Relaxed structures: SnHf3O8

One point defect at a time was put into SnHf3O8: O vacancy (site 4 of 4); Sn-on-Hf antisite (site 3 of 3). The perfect cell has 36 atoms. Its lattice was held, and the atoms relaxed.

A neutral O vacancy (site 4 of 4) in SnHf3O8 (P3m1), 36-atom cell, relaxed in LDA (VASP):
{"group": "P31m", "cell": {"a": 10.862, "c": 10.229}, "sites": [["Hf", "1a", 0, 0, 0.9135], ["Hf", "2b", "1/3", "2/3", 0.9374], ["Hf", "3c", 0, 0.3238, 0.4412], ["Hf", "3c", 0, 0.3272, 0.0616], ["O", "2b", "1/3", "2/3", 0.7496], ["O", "3c", 0, 0.1627, 0.5147], ["O", "3c", 0, 0.1635, 0.9787], ["O", "3c", 0, 0.3158, 0.2494], ["O", "6d", 0.1668, 0.498, 0.0026], ["O", "6d", 0.1676, 0.4957, 0.4978], ["Sn", "1a", 0, 0, 0.6053], ["Sn", "2b", "1/3", "2/3", 0.5594]]}

A neutral Sn-on-Hf antisite (site 3 of 3) in SnHf3O8 (P3m1), 36-atom cell, relaxed in LDA (VASP):
{"group": "P31m", "cell": {"a": 10.862, "c": 10.229}, "sites": [["Hf", "1a", 0, 0, 0.0645], ["Hf", "2b", "1/3", "2/3", 0.063], ["Hf", "2b", "1/3", "2/3", 0.4391], ["Hf", "3c", 0, 0.6671, 0.9362], ["O", "1a", 0, 0, 0.2518], ["O", "2b", "1/3", "2/3", 0.2512], ["O", "3c", 0, 0.6668, 0.749], ["O", "3c", 0, 0.8335, 0.0004], ["O", "3c", 0, 0.8342, 0.501], ["O", "6d", 0.1665, 0.667, 0.0002], ["O", "6d", 0.1673, 0.6688, 0.4988], ["Sn", "1a", 0, 0, 0.4393], ["Sn", "3c", 0, 0.6678, 0.5613]]}
